Relaxed structures: TaWMoRu

Biaxial strain was applied to TaWMoRu in the (001) plane. Positive strain is tensile. The atoms and the rest of the lattice relaxed, so that the only stress is the imposed one.

TaWMoRu (F-43m), +1% biaxial strain in the (001) plane, relaxed in PBEsol (GPAW):
{"group": "I-4m2", "cell": {"a": 4.481, "c": 6.223}, "sites": [["Mo", "2b", 0, 0, 0.5], ["Ru", "2a", 0, 0, 0], ["Ta", "2d", 0, 0.5, 0.75], ["W", "2c", 0, 0.5, 0.25]]}

TaWMoRu (F-43m), +2% biaxial strain in the (001) plane, relaxed in PBEsol (GPAW):
{"group": "I-4m2", "cell": {"a": 4.525, "c": 6.174}, "sites": [["Mo", "2b", 0, 0, 0.5], ["Ru", "2a", 0, 0, 0], ["Ta", "2d", 0, 0.5, 0.75], ["W", "2c", 0, 0.5, 0.25]]}

TaWMoRu (F-43m), +3% biaxial strain in the (001) plane, relaxed in PBEsol (GPAW):
{"group": "I-4m2", "cell": {"a": 4.57, "c": 6.127}, "sites": [["Mo", "2b", 0, 0, 0.5], ["Ru", "2a", 0, 0, 0], ["Ta", "2d", 0, 0.5, 0.75], ["W", "2c", 0, 0.5, 0.25]]}

TaWMoRu (F-43m), +3% biaxial strain in the (001) plane, other dimensions held, relaxed in PBEsol (GPAW):
{"group": "I-4m2", "cell": {"a": 4.57, "c": 6.274}, "sites": [["Mo", "2b", 0, 0, 0.5], ["Ru", "2a", 0, 0, 0], ["Ta", "2d", 0, 0.5, 0.75], ["W", "2c", 0, 0.5, 0.25]]}
